In2Al4Sb3As3 (Cm)

This crystal was derived from In2Al4P3As3 (Cm; itself made from AlAs by substitution) by replacing P by Sb.

VASP relaxed the cell in r2SCAN, with PBE PAW potentials (Al, As, In_d, Sb), a 520 eV cutoff, Gaussian smearing of 0.1 eV. That geometry also served for the hybrid HSE06@PBE (GPAW). A copy was also relaxed with PBEsol (VASP).

Computing times, on virtual CPUs of a shared Intel Xeon server
Method | k-points | One run
r2SCAN (VASP) | 7×7×3 | not given
r2SCAN (GPAW) | 7×7×3 | 14 min on 8 CPUs
PBEsol (VASP) | 7×7×3 | not given
SCAN (GPAW) | 7×7×3 | 12 min on 8 CPUs
HSE06@PBE (GPAW) | 4×4×2 | 11 min on 4 CPUs
One run is the wall time to compute the 12-atom cell from scratch, at fixed geometry with those k-points, plus any analysis of its bands, orbitals and charges, which differs between methods.

data_In2Al4Sb3As3
_symmetry_space_group_name_H-M 'Cm'
_symmetry_Int_Tables_number 8
_cell_length_a 14.202
_cell_length_b 4.269
_cell_length_c 12.106
_cell_angle_alpha 90
_cell_angle_beta 114.97
_cell_angle_gamma 90
loop_
_atom_site_label
_atom_site_fract_x
_atom_site_fract_y
_atom_site_fract_z
Al1 0.667 0 0.3553
Al2 0.0081 0 0.5061
Al3 0.3225 0 0.6652
Al4 0.6754 0 0.8331
Sb1 0.5102 0 0.1324
Sb2 0.4986 0 0.6311
Sb3 0.8315 0 0.3064
As1 0.1655 0 0.4667
As2 0.8248 0 0.7778
As3 0.1706 0 0.9379
In1 0.0026 0 0.9813
In2 0.3233 0 0.1569

Property | r2SCAN | HSE06@PBE | PBEsol
Band gap (eV) | 0.73 | 0.91 | 0.31
Formation energy (eV/atom) | −0.366 | n/a | −0.198
Volume per atom (Å³) | 27.73 | n/a | 27.55
Harmonic-mean electron mass (m_e) | 0.095 | n/a | 0.057

In r2SCAN the gap is nearly direct; the valence edge is mainly Sb p.

At 0 K, the machine-learned potential MACE-MPA-0 finds no imaginary vibration in a supercell of 48 atoms.